Relaxed structures: AgAlS2

In AgAlS2, one Ag atom in 9 was replaced by Ga, Mo or W. All runs used one cell of 36 atoms, in which the atoms and the lattice relaxed.

AgAlS2 (P3m1), relaxed in SG4 (VASP):
{"group": "P3m1", "cell": {"a": 3.478, "c": 6.76}, "sites": [["Ag", "1a", 0, 0, 0.9997], ["Al", "1c", "2/3", "1/3", 0.5372], ["S", "1a", 0, 0, 0.3531], ["S", "1b", "1/3", "2/3", 0.745]]}

Ga substituting for Ag in AgAlS2 (P3m1), 1 in 9, relaxed in HSE06 (our DFT code):
{"group": "R3m", "cell": {"a": 10.574, "c": 20.739}, "sites": [["Ag", "3a", 0, 0, 0.3322], ["Ag", "3a", 0, 0, 0.6672], ["Ag", "18c", 0.0106, 0.3353, 0.9993], ["Al", "9b", 0.221, 0.442, 0.8219], ["Al", "9b", 0.222, 0.111, 0.4903], ["Al", "9b", 0.2222, 0.4444, 0.4838], ["Ga", "3a", 0, 0, 0.0017], ["S", "3a", 0, 0, 0.2138], ["S", "3a", 0, 0, 0.5495], ["S", "3a", 0, 0, 0.8722], ["S", "9b", 0.1046, 0.5523, 0.7568], ["S", "9b", 0.106, 0.553, 0.4171], ["S", "9b", 0.1103, 0.2206, 0.4214], ["S", "18c", 0.003, 0.3361, 0.5481]]}

Ga substituting for Ag in AgAlS2 (P3m1), 1 in 9, relaxed in PBEsol (our DFT code):
{"group": "R3m", "cell": {"a": 10.511, "c": 20.406}, "sites": [["Ag", "3a", 0, 0, 0.3319], ["Ag", "3a", 0, 0, 0.6689], ["Ag", "18c", 0.0278, 0.349, 0.9997], ["Al", "9b", 0.2199, 0.1099, 0.8159], ["Al", "9b", 0.2202, 0.4404, 0.8211], ["Al", "9b", 0.222, 0.4439, 0.1589], ["Ga", "3a", 0, 0, 0.0036], ["S", "3a", 0, 0, 0.2135], ["S", "3a", 0, 0, 0.552], ["S", "3a", 0, 0, 0.874], ["S", "9b", 0.1033, 0.5517, 0.755], ["S", "9b", 0.1054, 0.5527, 0.4139], ["S", "9b", 0.1097, 0.2193, 0.4207], ["S", "18c", 0.0041, 0.3373, 0.5494]]}

Ga substituting for Ag in AgAlS2 (P3m1), 1 in 9, relaxed in r2SCAN (our DFT code):
{"group": "R3m", "cell": {"a": 10.567, "c": 20.723}, "sites": [["Ag", "3a", 0, 0, 0.3312], ["Ag", "3a", 0, 0, 0.6673], ["Ag", "18c", 0.0227, 0.3522, 0.9989], ["Al", "9b", 0.2196, 0.1098, 0.8172], ["Al", "9b", 0.2208, 0.4416, 0.8207], ["Al", "9b", 0.2215, 0.443, 0.1584], ["Ga", "3a", 0, 0, 0.0041], ["S", "3a", 0, 0, 0.2129], ["S", "3a", 0, 0, 0.5503], ["S", "3a", 0, 0, 0.8739], ["S", "9b", 0.1043, 0.5521, 0.7555], ["S", "9b", 0.1066, 0.5533, 0.4163], ["S", "9b", 0.1101, 0.2202, 0.4224], ["S", "18c", 0.0006, 0.3304, 0.8818]]}

Ga substituting for Ag in AgAlS2 (P3m1), 1 in 9, relaxed in SG4 (VASP):
{"group": "R3m", "cell": {"a": 10.456, "c": 20.429}, "sites": [["Ag", "3a", 0, 0, 0.3317], ["Ag", "3a", 0, 0, 0.6687], ["Ag", "18c", 0.0275, 0.3541, 0.9995], ["Al", "9b", 0.2193, 0.1096, 0.8162], ["Al", "9b", 0.2205, 0.441, 0.8204], ["Al", "9b", 0.2216, 0.4431, 0.1591], ["Ga", "3a", 0, 0, 0.0044], ["S", "3a", 0, 0, 0.2132], ["S", "3a", 0, 0, 0.552], ["S", "3a", 0, 0, 0.8747], ["S", "9b", 0.103, 0.5515, 0.7543], ["S", "9b", 0.1058, 0.5529, 0.4141], ["S", "9b", 0.1095, 0.219, 0.4216], ["S", "18c", 0.0005, 0.3294, 0.8827]]}

Mo substituting for Ag in AgAlS2 (P3m1), 1 in 9, spin-polarized, relaxed in HSE06 (our DFT code):
{"group": "R3m", "cell": {"a": 10.545, "c": 20.668}, "sites": [["Ag", "3a", 0, 0, 0.3336], ["Ag", "3a", 0, 0, 0.6667], ["Ag", "18c", 0.0249, 0.3506, 0.6648], ["Al", "9b", 0.2177, 0.1088, 0.4865], ["Al", "9b", 0.2213, 0.4427, 0.4866], ["Al", "9b", 0.2215, 0.443, 0.8236], ["Mo", "3a", 0, 0, 0.002], ["S", "3a", 0, 0, 0.2159], ["S", "3a", 0, 0, 0.5485], ["S", "3a", 0, 0, 0.881], ["S", "9b", 0.109, 0.2179, 0.0884], ["S", "9b", 0.1107, 0.5554, 0.4207], ["S", "9b", 0.1111, 0.5556, 0.0858], ["S", "18c", 0.0018, 0.3351, 0.2139]]}

Mo substituting for Ag in AgAlS2 (P3m1), 1 in 9, spin-polarized, relaxed in PBEsol (our DFT code):
{"group": "R3m", "cell": {"a": 10.478, "c": 20.373}, "sites": [["Ag", "3a", 0, 0, 0.335], ["Ag", "3a", 0, 0, 0.6681], ["Ag", "18c", 0.04, 0.367, 0.6642], ["Al", "9b", 0.215, 0.1075, 0.4857], ["Al", "9b", 0.2206, 0.4412, 0.8258], ["Al", "9b", 0.2215, 0.4429, 0.4856], ["Mo", "3a", 0, 0, 0.0042], ["S", "3a", 0, 0, 0.2184], ["S", "3a", 0, 0, 0.5504], ["S", "3a", 0, 0, 0.8832], ["S", "9b", 0.107, 0.2139, 0.0882], ["S", "9b", 0.1105, 0.5552, 0.0828], ["S", "9b", 0.1105, 0.5553, 0.4185], ["S", "18c", 0.0004, 0.33, 0.5484]]}

Mo substituting for Ag in AgAlS2 (P3m1), 1 in 9, spin-polarized, relaxed in r2SCAN (our DFT code):
{"group": "R3m", "cell": {"a": 10.544, "c": 20.663}, "sites": [["Ag", "3a", 0, 0, 0.3338], ["Ag", "3a", 0, 0, 0.6667], ["Ag", "18c", 0.0301, 0.3554, 0.6644], ["Al", "9b", 0.2171, 0.1086, 0.4865], ["Al", "9b", 0.2213, 0.4425, 0.4863], ["Al", "9b", 0.2213, 0.4427, 0.8245], ["Mo", "3a", 0, 0, 0.0019], ["S", "3a", 0, 0, 0.2168], ["S", "3a", 0, 0, 0.5489], ["S", "3a", 0, 0, 0.8811], ["S", "9b", 0.1088, 0.2175, 0.0886], ["S", "9b", 0.1107, 0.5553, 0.4202], ["S", "9b", 0.111, 0.5555, 0.0851], ["S", "18c", 0.0001, 0.3312, 0.5477]]}

W substituting for Ag in AgAlS2 (P3m1), 1 in 9, spin-polarized, relaxed in HSE06 (our DFT code):
{"group": "R3m", "cell": {"a": 10.543, "c": 20.685}, "sites": [["Ag", "3a", 0, 0, 0.3338], ["Ag", "3a", 0, 0, 0.6676], ["Ag", "18c", 0.0356, 0.3589, 0.6634], ["Al", "9b", 0.2143, 0.1072, 0.4863], ["Al", "9b", 0.2212, 0.4424, 0.487], ["Al", "9b", 0.2213, 0.4427, 0.8243], ["S", "3a", 0, 0, 0.2165], ["S", "3a", 0, 0, 0.5496], ["S", "3a", 0, 0, 0.8846], ["S", "9b", 0.106, 0.212, 0.0877], ["S", "9b", 0.1107, 0.2213, 0.755], ["S", "9b", 0.1109, 0.2218, 0.4191], ["S", "18c", 0.0036, 0.3356, 0.2134], ["W", "3a", 0, 0, 0.004]]}

W substituting for Ag in AgAlS2 (P3m1), 1 in 9, spin-polarized, relaxed in PBEsol (our DFT code) (doubtful):
{"group": "R3m", "cell": {"a": 10.487, "c": 20.448}, "sites": [["Ag", "3a", 0, 0, 0.336], ["Ag", "3a", 0, 0, 0.6701], ["Ag", "18c", 0.0528, 0.3782, 0.662], ["Al", "9b", 0.2103, 0.1052, 0.4868], ["Al", "9b", 0.2209, 0.4417, 0.485], ["Al", "9b", 0.221, 0.4419, 0.8269], ["S", "3a", 0, 0, 0.2204], ["S", "3a", 0, 0, 0.5529], ["S", "3a", 0, 0, 0.8874], ["S", "9b", 0.0997, 0.1994, 0.0866], ["S", "9b", 0.1103, 0.2205, 0.7532], ["S", "9b", 0.1106, 0.2212, 0.417], ["S", "18c", 0.0051, 0.3375, 0.2144], ["W", "3a", 0, 0, 0.0039]]}

W substituting for Ag in AgAlS2 (P3m1), 1 in 9, spin-polarized, relaxed in r2SCAN (our DFT code):
{"group": "R3m", "cell": {"a": 10.543, "c": 20.673}, "sites": [["Ag", "3a", 0, 0, 0.3339], ["Ag", "3a", 0, 0, 0.6674], ["Ag", "18c", 0.0387, 0.3612, 0.6633], ["Al", "9b", 0.2145, 0.1072, 0.4861], ["Al", "9b", 0.221, 0.442, 0.4867], ["Al", "9b", 0.2212, 0.4424, 0.825], ["S", "3a", 0, 0, 0.2172], ["S", "3a", 0, 0, 0.5496], ["S", "3a", 0, 0, 0.8848], ["S", "9b", 0.106, 0.2121, 0.0878], ["S", "9b", 0.1106, 0.2212, 0.7547], ["S", "9b", 0.1111, 0.2221, 0.4183], ["S", "18c", 0.0038, 0.336, 0.2138], ["W", "3a", 0, 0, 0.0036]]}
